Relaxed structures: Ti2Rh

In Ti2Rh, every Ti atom was replaced by V, Zr or Hf. Each began in the structure of Ti2Rh, and the atoms and the lattice relaxed within its symmetry.

Ti2Rh (I4/mmm), relaxed in r2SCAN (VASP):
{"group": "I4/mmm", "cell": {"a": 3.053, "c": 9.827}, "sites": [["Rh", "2a", 0, 0, 0], ["Ti", "4e", 0, 0, 0.3384]]}

Ti2Rh (I4/mmm), relaxed in BEEF-vdW (VASP):
{"group": "I4/mmm", "cell": {"a": 3.072, "c": 9.855}, "sites": [["Rh", "2a", 0, 0, 0], ["Ti", "4e", 0, 0, 0.3375]]}

V2Rh (I4/mmm), relaxed in PBEsol (GPAW):
{"group": "I4/mmm", "cell": {"a": 2.97, "c": 9.008}, "sites": [["Rh", "2a", 0, 0, 0], ["V", "4e", 0, 0, 0.3263]]}

V2Rh (I4/mmm), relaxed in BEEF-vdW (VASP):
{"group": "I4/mmm", "cell": {"a": 3.0, "c": 9.141}, "sites": [["Rh", "2a", 0, 0, 0], ["V", "4e", 0, 0, 0.3261]]}

Zr2Rh (I4/mmm), relaxed in r2SCAN (VASP):
{"group": "I4/mmm", "cell": {"a": 3.303, "c": 10.6}, "sites": [["Rh", "2a", 0, 0, 0], ["Zr", "4e", 0, 0, 0.3456]]}

Zr2Rh (I4/mmm), relaxed in PBEsol (GPAW):
{"group": "I4/mmm", "cell": {"a": 3.281, "c": 10.409}, "sites": [["Rh", "2a", 0, 0, 0], ["Zr", "4e", 0, 0, 0.3452]]}

Zr2Rh (I4/mmm), relaxed in BEEF-vdW (VASP):
{"group": "I4/mmm", "cell": {"a": 3.324, "c": 10.637}, "sites": [["Rh", "2a", 0, 0, 0], ["Zr", "4e", 0, 0, 0.3449]]}

Hf2Rh (I4/mmm), relaxed in PBEsol (GPAW):
{"group": "I4/mmm", "cell": {"a": 3.233, "c": 10.473}, "sites": [["Hf", "4e", 0, 0, 0.3443], ["Rh", "2a", 0, 0, 0]]}

Hf2Rh (I4/mmm), relaxed in BEEF-vdW (VASP):
{"group": "I4/mmm", "cell": {"a": 3.268, "c": 10.638}, "sites": [["Hf", "4e", 0, 0, 0.344], ["Rh", "2a", 0, 0, 0]]}

Hf2Rh (I4/mmm), held on the lattice of Ti2Rh, relaxed in r2SCAN (VASP):
{"group": "I4/mmm", "cell": {"a": 3.053, "c": 9.826}, "sites": [["Hf", "4e", 0, 0, 0.3418], ["Rh", "2a", 0, 0, 0]]}

Hf2Rh (I4/mmm), held on the lattice of Ti2Rh, relaxed in PBEsol (GPAW):
{"group": "I4/mmm", "cell": {"a": 3.036, "c": 9.697}, "sites": [["Hf", "4e", 0, 0, 0.3413], ["Rh", "2a", 0, 0, 0]]}

Hf2Rh (I4/mmm), held on the lattice of Ti2Rh, relaxed in BEEF-vdW (VASP):
{"group": "I4/mmm", "cell": {"a": 3.072, "c": 9.854}, "sites": [["Hf", "4e", 0, 0, 0.3417], ["Rh", "2a", 0, 0, 0]]}
